Relaxed structures: MgYTl

Films of MgYTl with (10-10) faces were cut to different thicknesses. Each has the bulk's composition, and bare surfaces. The in-plane lattice was held at the bulk's, and all atoms relaxed.

MgYTl (P-62m), relaxed in r2SCAN (VASP):
{"group": "P-62m", "cell": {"a": 7.53, "c": 4.63}, "sites": [["Mg", "3g", 0, 0.2428, 0.5], ["Tl", "1a", 0, 0, 0], ["Tl", "2d", "1/3", "2/3", 0.5], ["Y", "3f", 0, 0.5709, 0]]}

MgYTl (P-62m), relaxed in PBEsol (Quantum ESPRESSO):
{"group": "P-62m", "cell": {"a": 7.459, "c": 4.6}, "sites": [["Mg", "3g", 0, 0.2433, 0.5], ["Tl", "1a", 0, 0, 0], ["Tl", "2d", "1/3", "2/3", 0.5], ["Y", "3f", 0, 0.57, 0]]}

The (10-10) surface of MgYTl (P-62m), 6.5 Å film, relaxed in r2SCAN (VASP):
9
Lattice="7.5299 0 0 0 4.631 0 0 0 18.5607" pbc="T T F"
Y 5.477 0 6.761
Tl 7.5 2.315 7.096
Mg 2.802 2.315 7.619
Y 0.613 0 9.28
Tl 3.728 0 9.28
Mg 5.515 2.315 9.28
Mg 2.802 2.315 10.942
Tl 7.5 2.315 11.464
Y 5.477 0 11.8

The (10-10) surface of MgYTl (P-62m), 6.5 Å film, relaxed in PBEsol (Quantum ESPRESSO):
9
Lattice="7.4591 0 0 0 4.6002 0 0 0 18.5607" pbc="T T F"
Y 5.424 0 6.783
Tl 7.424 2.3 7.078
Mg 2.783 2.3 7.598
Y 0.589 0 9.28
Tl 3.691 0 9.28
Mg 5.484 2.3 9.28
Mg 2.783 2.3 10.963
Tl 7.424 2.3 11.483
Y 5.424 0 11.777

The (10-10) surface of MgYTl (P-62m), 12.9 Å film, relaxed in r2SCAN (VASP):
18
Lattice="7.5299 0 0 0 4.631 0 0 0 25.0267" pbc="T T F"
Y 5.475 0 6.63
Tl 7.464 2.315 6.916
Mg 2.804 2.315 7.568
Y 0.575 0 9.211
Tl 3.758 0 9.249
Mg 5.59 2.315 9.219
Mg 2.849 2.315 10.823
Tl 0.001 2.315 11.426
Y 5.367 0 12.036
Y 1.603 0 12.991
Tl 3.766 2.315 13.601
Mg 6.614 2.315 14.204
Y 4.34 0 15.816
Tl 7.523 0 15.777
Mg 1.825 2.315 15.807
Mg 6.569 2.315 17.459
Tl 3.699 2.315 18.111
Y 1.71 0 18.397

The (10-10) surface of MgYTl (P-62m), 12.9 Å film, relaxed in PBEsol (Quantum ESPRESSO):
18
Lattice="7.4591 0 0 0 4.6002 0 0 0 25.0267" pbc="T T F"
Y 5.402 0 6.701
Tl 7.384 2.3 6.943
Mg 2.78 2.3 7.58
Y 0.569 0 9.229
Tl 3.719 0 9.293
Mg 5.547 2.3 9.255
Mg 2.828 2.3 10.846
Tl 0.009 2.3 11.429
Y 5.329 0 12.051
Y 1.599 0 12.976
Tl 3.739 2.3 13.598
Mg 6.558 2.3 14.181
Tl 7.448 0 15.733
Y 4.298 0 15.797
Mg 1.817 2.3 15.772
Mg 6.509 2.3 17.447
Tl 3.654 2.3 18.084
Y 1.673 0 18.326

The (10-10) surface of MgYTl (P-62m), 19.4 Å film, relaxed in r2SCAN (VASP):
27
Lattice="7.5299 0 0 0 4.631 0 0 0 31.4926" pbc="T T F"
Y 5.468 0 6.594
Tl 7.46 2.315 6.888
Mg 2.808 2.315 7.514
Y 0.573 0 9.176
Tl 3.76 0 9.218
Mg 5.59 2.315 9.189
Mg 2.852 2.315 10.785
Tl 0.004 2.315 11.388
Y 5.374 0 11.994
Y 1.611 0 12.935
Tl 3.765 2.315 13.566
Mg 6.616 2.315 14.158
Tl 0.001 0 15.746
Y 4.3 0 15.746
Mg 1.826 2.315 15.746
Mg 6.616 2.315 17.335
Tl 3.765 2.315 17.926
Y 1.611 0 18.558
Y 5.374 0 19.498
Tl 0.004 2.315 20.105
Mg 2.852 2.315 20.708
Y 0.573 0 22.317
Tl 3.76 0 22.275
Mg 5.59 2.315 22.304
Mg 2.808 2.315 23.979
Tl 7.46 2.315 24.605
Y 5.468 0 24.899

The (10-10) surface of MgYTl (P-62m), 19.4 Å film, relaxed in PBEsol (Quantum ESPRESSO):
27
Lattice="7.4591 0 0 0 4.6002 0 0 0 31.4926" pbc="T T F"
Y 5.401 0 6.687
Tl 7.38 2.3 6.95
Mg 2.779 2.3 7.562
Y 0.564 0 9.226
Tl 3.721 0 9.282
Mg 5.545 2.3 9.253
Mg 2.827 2.3 10.834
Tl 0.008 2.3 11.423
Y 5.33 0 12.034
Y 1.602 0 12.955
Tl 3.732 2.3 13.585
Mg 6.556 2.3 14.168
Tl 0.003 0 15.746
Y 4.258 0 15.746
Mg 1.816 2.3 15.746
Mg 6.556 2.3 17.324
Tl 3.732 2.3 17.907
Y 1.602 0 18.538
Y 5.33 0 19.458
Tl 0.008 2.3 20.07
Mg 2.827 2.3 20.659
Tl 3.721 0 22.211
Mg 5.545 2.3 22.24
Y 0.564 0 22.266
Mg 2.779 2.3 23.93
Tl 7.38 2.3 24.542
Y 5.401 0 24.805
